Relaxed structures: Sc2MnAuC

Hydrostatic pressure was applied to Sc2MnAuC. The atoms and the lattice relaxed at each pressure.

Sc2MnAuC (P4/mmm), spin-polarized, not the ground state, relaxed in r2SCAN (our DFT code):
{"group": "P4/mmm", "cell": {"a": 4.537, "c": 3.923}, "sites": [["Au", "1c", 0.5, 0.5, 0], ["C", "1b", 0, 0, 0.5], ["Mn", "1a", 0, 0, 0], ["Sc", "2e", 0, 0.5, 0.5]]}

Sc2MnAuC (P4/mmm), spin-polarized, not the ground state, relaxed in PBEsol (our DFT code) (doubtful: the cells may be in different spin or electronic states, so their differences needn't come from the stated change):
{"group": "P4/mmm", "cell": {"a": 4.516, "c": 3.713}, "sites": [["Au", "1c", 0.5, 0.5, 0], ["C", "1b", 0, 0, 0.5], ["Mn", "1a", 0, 0, 0], ["Sc", "2e", 0, 0.5, 0.5]]}

Sc2MnAuC (P4/mmm), spin-polarized, not the ground state, relaxed in optPBE-vdW (VASP):
{"group": "P4/mmm", "cell": {"a": 4.585, "c": 3.777}, "sites": [["Au", "1c", 0.5, 0.5, 0], ["C", "1b", 0, 0, 0.5], ["Mn", "1a", 0, 0, 0], ["Sc", "2e", 0, 0.5, 0.5]]}

Sc2MnAuC (P4/mmm), spin-polarized, not the ground state, relaxed in HSE06 (our DFT code):
{"group": "P4/mmm", "cell": {"a": 4.536, "c": 4.002}, "sites": [["Au", "1c", 0.5, 0.5, 0], ["C", "1b", 0, 0, 0.5], ["Mn", "1a", 0, 0, 0], ["Sc", "2e", 0, 0.5, 0.5]]}

Sc2MnAuC (P4/mmm), at 2 GPa, spin-polarized, not the ground state, relaxed in r2SCAN (our DFT code):
{"group": "P4/mmm", "cell": {"a": 4.512, "c": 3.904}, "sites": [["Au", "1c", 0.5, 0.5, 0], ["C", "1b", 0, 0, 0.5], ["Mn", "1a", 0, 0, 0], ["Sc", "2e", 0, 0.5, 0.5]]}

Sc2MnAuC (P4/mmm), at 2 GPa, spin-polarized, not the ground state, relaxed in PBEsol (our DFT code):
{"group": "P4/mmm", "cell": {"a": 4.484, "c": 3.655}, "sites": [["Au", "1c", 0.5, 0.5, 0], ["C", "1b", 0, 0, 0.5], ["Mn", "1a", 0, 0, 0], ["Sc", "2e", 0, 0.5, 0.5]]}

Sc2MnAuC (P4/mmm), at 2 GPa, spin-polarized, not the ground state, relaxed in optPBE-vdW (VASP) (doubtful):
{"group": "P4/mmm", "cell": {"a": 4.558, "c": 3.759}, "sites": [["Au", "1c", 0.5, 0.5, 0], ["C", "1b", 0, 0, 0.5], ["Mn", "1a", 0, 0, 0], ["Sc", "2e", 0, 0.5, 0.5]]}

Sc2MnAuC (P4/mmm), at 2 GPa, spin-polarized, not the ground state, relaxed in HSE06 (our DFT code):
{"group": "P4/mmm", "cell": {"a": 4.51, "c": 3.979}, "sites": [["Au", "1c", 0.5, 0.5, 0], ["C", "1b", 0, 0, 0.5], ["Mn", "1a", 0, 0, 0], ["Sc", "2e", 0, 0.5, 0.5]]}

Sc2MnAuC (P4/mmm), at 4 GPa, spin-polarized, not the ground state, relaxed in r2SCAN (our DFT code):
{"group": "P4/mmm", "cell": {"a": 4.488, "c": 3.885}, "sites": [["Au", "1c", 0.5, 0.5, 0], ["C", "1b", 0, 0, 0.5], ["Mn", "1a", 0, 0, 0], ["Sc", "2e", 0, 0.5, 0.5]]}

Sc2MnAuC (P4/mmm), at 4 GPa, spin-polarized, not the ground state, relaxed in PBEsol (our DFT code):
{"group": "P4/mmm", "cell": {"a": 4.46, "c": 3.645}, "sites": [["Au", "1c", 0.5, 0.5, 0], ["C", "1b", 0, 0, 0.5], ["Mn", "1a", 0, 0, 0], ["Sc", "2e", 0, 0.5, 0.5]]}

Sc2MnAuC (P4/mmm), at 4 GPa, spin-polarized, not the ground state, relaxed in HSE06 (our DFT code):
{"group": "P4/mmm", "cell": {"a": 4.486, "c": 3.958}, "sites": [["Au", "1c", 0.5, 0.5, 0], ["C", "1b", 0, 0, 0.5], ["Mn", "1a", 0, 0, 0], ["Sc", "2e", 0, 0.5, 0.5]]}

Sc2MnAuC (P4/mmm), at 6 GPa, spin-polarized, not the ground state, relaxed in r2SCAN (our DFT code):
{"group": "P4/mmm", "cell": {"a": 4.465, "c": 3.867}, "sites": [["Au", "1c", 0.5, 0.5, 0], ["C", "1b", 0, 0, 0.5], ["Mn", "1a", 0, 0, 0], ["Sc", "2e", 0, 0.5, 0.5]]}

Sc2MnAuC (P4/mmm), at 6 GPa, spin-polarized, not the ground state, relaxed in PBEsol (our DFT code):
{"group": "P4/mmm", "cell": {"a": 4.439, "c": 3.637}, "sites": [["Au", "1c", 0.5, 0.5, 0], ["C", "1b", 0, 0, 0.5], ["Mn", "1a", 0, 0, 0], ["Sc", "2e", 0, 0.5, 0.5]]}

Sc2MnAuC (P4/mmm), at 6 GPa, spin-polarized, not the ground state, relaxed in HSE06 (our DFT code):
{"group": "P4/mmm", "cell": {"a": 4.464, "c": 3.938}, "sites": [["Au", "1c", 0.5, 0.5, 0], ["C", "1b", 0, 0, 0.5], ["Mn", "1a", 0, 0, 0], ["Sc", "2e", 0, 0.5, 0.5]]}
